Relaxed structures: GeSi9C2

In GeSi9C2, one Si atom in 18 (site 4 of 9) was replaced by Al or In. All runs used one cell of 24 atoms, in which the atoms and the lattice relaxed.

GeSi9C2 (Cm), relaxed in optB88-vdW (CP2K):
{"group": "Cm", "cell": {"a": 18.763, "b": 3.616, "c": 6.324, "beta": 109.31}, "sites": [["C", "2a", 0.0809, 0, 0.4209], ["C", "2a", 0.2949, 0.5, 0.4547], ["Ge", "2a", 0.4198, 0, 0.0929], ["Si", "2a", 0.0873, 0.5, 0.9225], ["Si", "2a", 0.1202, 0.5, 0.5852], ["Si", "2a", 0.1217, 0, 0.1718], ["Si", "2a", 0.2529, 0.5, 0.7017], ["Si", "2a", 0.2551, 0, 0.2895], ["Si", "2a", 0.2857, 0, 0.9492], ["Si", "2a", 0.4044, 0.5, 0.5651], ["Si", "2a", 0.4558, 0, 0.7789], ["Si", "2a", 0.472, 0.5, 0.3175]]}

Al substituting for Si (site 4 of 9) in GeSi9C2 (Cm), 1 in 18, relaxed in r2SCAN (our DFT code):
24
Lattice="0.0009 7.0857 -0.0012 2.1127 -3.5415 -5.94 -7.382 1.7715 -5.9363" pbc="T T T"
Ge -4.244 0.013 -10.386
Ge -4.211 3.529 -10.37
Si -5.533 5.312 -9.666
Al -5.661 1.778 -9.642
Si -4.959 1.77 -7.357
Si -5.025 5.316 -7.392
Si -2.259 0 -7.258
Si -2.246 3.545 -7.235
C -3.153 1.775 -6.705
Si -6.258 3.525 -6.732
C -3.192 5.313 -6.743
Si -6.256 7.106 -6.72
Si -0.071 -0.002 -6.378
Si -0.04 3.546 -6.354
Si -3.079 1.79 -4.756
Si -3.108 5.299 -4.781
C -0.107 0 -4.447
C 0.038 3.541 -4.396
Si -0.911 1.764 -3.897
Si -0.921 5.324 -3.905
Si -4.157 3.539 -3.694
Si -4.105 7.093 -3.682
Si -1.098 1.769 -1.501
Si -1.103 5.316 -1.501

Al substituting for Si (site 4 of 9) in GeSi9C2 (Cm), 1 in 18, relaxed in PBEsol (our DFT code) (doubtful: it relaxed to a cell whose proportions differ from the given one's by over 8%):
24
Lattice="0.0016 7.0486 0.0016 2.0892 -3.5251 -5.911 -7.3902 1.7592 -5.9369" pbc="T T T"
Ge -4.261 0.015 -10.357
Ge -4.213 3.499 -10.33
Al -5.715 1.766 -9.603
Si -5.569 5.276 -9.641
Si -5.024 5.287 -7.384
Si -4.958 1.755 -7.332
Si -2.288 -0.006 -7.23
Si -2.272 3.526 -7.203
C -3.162 1.763 -6.699
Si -6.284 3.507 -6.748
C -3.205 5.282 -6.738
Si -6.285 7.06 -6.726
Si -0.104 -0.006 -6.344
Si -0.075 3.526 -6.31
Si -3.075 1.785 -4.762
Si -3.105 5.263 -4.787
C -0.136 -0.001 -4.423
C 0.02 3.52 -4.363
Si -0.916 1.76 -3.891
Si -0.926 5.287 -3.9
Si -4.149 3.519 -3.684
Si -4.076 7.053 -3.667
Si -1.121 1.757 -1.508
Si -1.126 5.29 -1.506

Al substituting for Si (site 4 of 9) in GeSi9C2 (Cm), 1 in 18, relaxed in optB88-vdW (CP2K):
24
Lattice="0.0005 7.136 -0.0032 2.1328 -3.5651 -5.9747 -7.408 1.7862 -5.957" pbc="T T T"
Ge -4.255 0.031 -10.438
Ge -4.226 3.544 -10.426
Al -5.681 1.794 -9.674
Si -5.547 5.354 -9.711
Si -4.978 1.784 -7.389
Si -5.043 5.355 -7.428
Si -2.249 0.002 -7.294
Si -2.238 3.573 -7.273
Si -6.267 3.553 -6.763
C -3.201 5.353 -6.769
Si -6.266 7.157 -6.754
C -3.163 1.789 -6.729
Si -0.052 0 -6.42
Si -0.021 3.573 -6.4
Si -3.092 1.803 -4.769
Si -3.12 5.339 -4.792
C -0.097 0.001 -4.477
C 0.045 3.567 -4.429
Si -0.918 1.778 -3.917
Si -0.928 5.363 -3.925
Si -4.163 3.565 -3.706
Si -4.115 7.145 -3.695
Si -1.094 1.782 -1.507
Si -1.099 5.353 -1.508

In substituting for Si (site 4 of 9) in GeSi9C2 (Cm), 1 in 18, relaxed in r2SCAN (our DFT code):
24
Lattice="0.0042 7.1262 0.0038 2.092 -3.565 -5.9591 -7.4704 1.7744 -6.0071" pbc="T T T"
Ge -4.284 -0.114 -10.508
Ge -4.225 3.662 -10.468
In -5.724 1.78 -9.684
Si -5.662 5.333 -9.725
Si -5.084 5.341 -7.453
Si -2.337 -0.007 -7.314
Si -5.016 1.776 -7.285
Si -2.301 3.563 -7.266
Si -6.348 3.557 -6.827
C -3.253 5.336 -6.785
Si -6.341 7.119 -6.798
C -3.199 1.783 -6.715
Si -0.137 -0.011 -6.459
Si -0.076 3.562 -6.385
Si -3.104 1.811 -4.765
Si -3.175 5.316 -4.816
C -0.25 -0.011 -4.541
C 0.008 3.554 -4.422
Si -0.945 1.765 -3.932
Si -0.979 5.352 -3.942
Si -4.214 3.552 -3.729
Si -4.121 7.137 -3.701
Si -1.114 1.768 -1.528
Si -1.118 5.35 -1.521

In substituting for Si (site 4 of 9) in GeSi9C2 (Cm), 1 in 18, relaxed in PBEsol (our DFT code) (doubtful: it relaxed to a cell whose proportions differ from the given one's by over 8%):
24
Lattice="0.0035 7.0721 0.0073 2.0667 -3.5411 -5.9129 -7.4999 1.7588 -6.0004" pbc="T T T"
Ge -4.296 -0.165 -10.471
Ge -4.226 3.687 -10.423
In -5.757 1.768 -9.666
Si -5.752 5.288 -9.656
Si -5.095 5.296 -7.417
Si -2.386 -0.01 -7.258
Si -5.041 1.754 -7.247
Si -2.346 3.532 -7.207
Si -6.41 3.533 -6.852
C -3.281 5.291 -6.76
Si -6.405 7.047 -6.813
C -3.233 1.766 -6.691
Si -0.187 -0.016 -6.41
Si -0.13 3.532 -6.324
Si -3.104 1.8 -4.756
Si -3.185 5.271 -4.807
C -0.252 -0.014 -4.498
C -0.027 3.529 -4.375
Si -0.95 1.754 -3.916
Si -0.996 5.306 -3.925
Si -4.209 3.523 -3.702
Si -4.101 7.083 -3.67
Si -1.155 1.751 -1.535
Si -1.157 5.31 -1.524

In substituting for Si (site 4 of 9) in GeSi9C2 (Cm), 1 in 18, relaxed in optB88-vdW (CP2K):
24
Lattice="0.0033 7.1768 0.0027 2.1143 -3.5896 -5.9937 -7.5114 1.7889 -6.0298" pbc="T T T"
Ge -4.308 -0.093 -10.557
Ge -4.245 3.679 -10.522
Si -5.69 5.375 -9.773
In -5.779 1.801 -9.707
Si -5.11 5.378 -7.491
Si -2.332 -0.008 -7.355
Si -5.036 1.789 -7.297
Si -2.295 3.59 -7.305
Si -6.367 3.584 -6.859
C -3.267 5.375 -6.814
Si -6.361 7.168 -6.835
C -3.208 1.795 -6.737
Si -0.122 -0.012 -6.507
Si -0.056 3.587 -6.431
Si -3.121 1.825 -4.776
Si -3.198 5.354 -4.831
C -0.269 -0.008 -4.583
C 0.014 3.579 -4.458
Si -0.956 1.781 -3.952
Si -0.994 5.392 -3.968
Si -4.232 3.577 -3.745
Si -4.135 7.189 -3.715
Si -1.108 1.78 -1.533
Si -1.115 5.387 -1.53
